Mg4TeSe3 (R3m)

Mg4TeSe3 was modelled from Mg4SSe3 (R3m) by replacing S by Te.

Method
Our DFT code relaxed the cell in PBE, with our DFT code's soft PAW datasets, plane waves to 420 eV, Gaussian smearing of 0.02 eV. That geometry also served for the hybrid HSE06 (VASP). A copy was also relaxed with the machine-learned potential MACE-MPA-0 and revTPSS (VASP).

Computing times, on virtual CPUs of a shared Intel Xeon (Granite Rapids) server
Method | k-points | One run
PBE (our DFT code) | 7×7×7 | 2.2 min on 1 CPU
revTPSS (VASP) | 7×7×7 | not given
HSE06 (VASP) | 4×4×4 | not given
MACE-MPA-0 | n/a | under 1 s on 1 CPU
One run is the wall time to compute the 8-atom cell from scratch, at fixed geometry with those k-points, plus any analysis of its bands, orbitals and charges, which differs between methods.

Spin-orbit coupling is left out of the properties listed below, though the crystal holds Te.

Structure
data_Mg4TeSe3
_symmetry_space_group_name_H-M 'R3m'
_symmetry_Int_Tables_number 160
_cell_length_a 4.326
_cell_length_b 4.326
_cell_length_c 42.485
_cell_angle_alpha 90
_cell_angle_beta 90
_cell_angle_gamma 120
loop_
_atom_site_label
_atom_site_fract_x
_atom_site_fract_y
_atom_site_fract_z
Mg1 0 0 0.9952
Mg2 0 0 0.2484
Mg3 0 0 0.5015
Mg4 0 0 0.7547
Te1 0 0 0.6885
Se1 0 0 0.9341
Se2 0 0 0.1873
Se3 0 0 0.4403

Properties
Property | PBE | HSE06 | MACE-MPA-0 | revTPSS
Band gap (eV) | 1.54 | 2.37 | n/a | 1.81
Formation energy (eV/atom) | −1.144 | n/a | −1.157 | −1.196
Volume per atom (Å³) | 28.69 | n/a | 28.79 | 28.29
Bulk modulus (GPa) | 41 | n/a | 46 | n/a
Harmonic-mean electron mass (m_e) | 0.190 | n/a | n/a | 0.201
Harmonic-mean hole mass (m_e) | 0.51 | n/a | n/a | 0.52
Shear modulus (GPa) | 15 | n/a | 17 | n/a

In PBE the gap is direct; the valence edge is mainly Te p; the conduction edge is mainly Mg s and Se s.

Stability
At 0 K, PBE finds no imaginary vibration at the zone centre.